Computed properties of Rb2ZnH4 (I4/mmm)

Rb2ZnH4 was derived from Cs2MgH4 (I4/mmm) by replacing Cs by Rb, then replacing Mg by Zn.

How was it computed?
Structure relaxed by PBEsol in our DFT code. Also run on that structure: the hybrid HSE06 (our DFT code). Relaxed separately: r2SCAN (VASP).

Computing times, on virtual CPUs of a shared Intel Xeon server
Method | k-points | One run
PBEsol (our DFT code) | 9×9×9 | 43 s on 1 CPU
r2SCAN (VASP) | 9×9×9 | not given
DD-RSH-CAM (our DFT code) | 5×5×5 | 86 s on 1 CPU
HSE06 (our DFT code) | 9×9×9 | 46 s on 6 CPUs
RPA@r2SCAN (VASP) | n/a | not given
HSE06+BSE (VASP) | 7×7×7 | not given
One run is the wall time to compute the 7-atom cell from scratch, at fixed geometry with those k-points, plus any analysis of its bands, orbitals and charges, which differs between methods. One run of DD-RSH-CAM (our DFT code) leaves out the run for its permittivity. The time of a method with +BSE in its name includes its semilocal bands and screening, but not the run whose gap it borrows. The RPA's time for a cell covers about twenty starts of its program, on the primitive cell and several k-meshes, which count as one run.

A machine-learned potential finds that this structure, once disturbed, distorts and gains at least 66 meV per atom.

Where are the atoms?
The crystal is tetragonal (I4/mmm). Its primitive cell in extended XYZ format, in Å:
7
Lattice="-3.9981 0 0 0 3.9981 0 1.9991 -1.9991 -6.8408" pbc="T T T"
H 0 1.999 0
H -1.999 0 0
H -1.999 1.999 -5.075
H 0 0 -1.766
Zn 0 0 0
Rb -1.999 1.999 -1.906
Rb 0 0 -4.935

What does the calculation predict?
Property | PBEsol | HSE06 | r2SCAN
Band gap (eV) | 1.38 | 2.55 | 1.95
Formation energy (eV/atom) | −0.137 | n/a | −0.167
Volume per atom (Å³) | 15.62 | n/a | 16.15
Bulk modulus (GPa) | 20 | n/a | n/a
Harmonic-mean electron mass (m_e) | 0.331 | 0.351 | n/a
Shear modulus (GPa) | 14 | n/a | n/a

In PBEsol the gap is indirect; the valence edge is mainly H s. The hybrid DD-RSH-CAM in our DFT code disagrees on the band gap, giving 3.64 eV. BEEF-vdW in the program VASP disagrees on the volume per atom, giving 17.31 Å³. The machine-learned potential SevenNet-0 has no result, as it relaxes the crystal to another structure. Excitons were added by the Bethe-Salpeter equation (HSE06+BSE, in VASP), on r2SCAN bands moved rigidly to the gap of HSE06. The equation's k-mesh and limited bands can put its refractive index 5% off, or 10% near the absorption edge. HSE06's gap is often 1 to 3 eV too narrow in a wide-gap crystal, and about 1 eV in a thin film, which puts the excitons too low by as much, and an index up to 15% too high. In HSE06+BSE, the mean refractive index at 589 nm is 2.41. The cohesive energies that follow leave out zero-point motion and spin-orbit coupling. Auxiliary-field quantum Monte Carlo (AFQMC, in our DFT code with VASP) gives a cohesive energy of 1.93 ± 0.05 eV/atom at the PBEsol geometry, while PBEsol gives 1.92, r2SCAN gives 1.92, Hartree-Fock gives 1.21 and the RPA on Hartree-Fock's orbitals gives 1.75.

What is known of its stability?
At 0 K, PBEsol finds it unstable, with imaginary vibration at the zone centre (down to 168i cm⁻¹). The RPA's numerical error is about 5 meV per atom in a crystal with a clear gap and 15 in one without, or at times three times that, so it doesn't resolve smaller differences. In RPA@r2SCAN (VASP), at the PBEsol geometry and so with some strain energy, this crystal's formation energy from the elements is −0.141 eV/atom.